Relaxed structures: In2GaP2As

Films of In2GaP2As with (010) faces were cut to different thicknesses. Each has the bulk's composition, and bare surfaces. Indices refer to the conventional cell of the ordered crystal (Imm2). The in-plane lattice was held at the bulk's, and all atoms relaxed.

The (010) surface of In2GaP2As (Imm2), 6.1 Å film, relaxed in LDA (VASP):
6
Lattice="4.072 0 0 0 5.7649 0 0 0 17.0889" pbc="T T F"
P 2.036 1.566 6.383
In 0 0.213 6.854
Ga 2.036 2.552 8.544
As 0 3.979 8.544
In 0 0.213 10.235
P 2.036 1.566 10.706

The (010) surface of In2GaP2As (Imm2), 12.2 Å film, relaxed in LDA (VASP):
12
Lattice="4.072 0 0 0 5.7649 0 0 0 23.1758" pbc="T T F"
P 2.036 1.615 6.378
In 0 0.321 6.969
Ga 2.036 2.704 8.449
As 0 4.072 8.571
P 2.036 1.433 10.445
In 0 5.708 10.634
In 2.036 2.826 12.542
P 0 4.316 12.731
As 2.036 1.19 14.605
Ga 0 5.587 14.726
In 2.036 3.203 16.207
P 0 4.497 16.798

The (010) surface of In2GaP2As (Imm2), 18.3 Å film, relaxed in LDA (VASP):
18
Lattice="4.072 0 0 0 5.7649 0 0 0 29.2628" pbc="T T F"
P 2.036 1.647 6.384
In 0 0.351 6.966
Ga 2.036 2.73 8.46
As 0 4.099 8.563
P 2.036 1.469 10.46
In 0 5.743 10.615
In 2.036 2.85 12.573
P 0 4.331 12.699
As 2.036 1.242 14.631
Ga 0 5.644 14.631
P 0 4.331 16.563
In 2.036 2.85 16.689
In 0 5.743 18.647
P 2.036 1.469 18.803
As 0 4.099 20.7
Ga 2.036 2.73 20.803
In 0 0.351 22.296
P 2.036 1.647 22.879
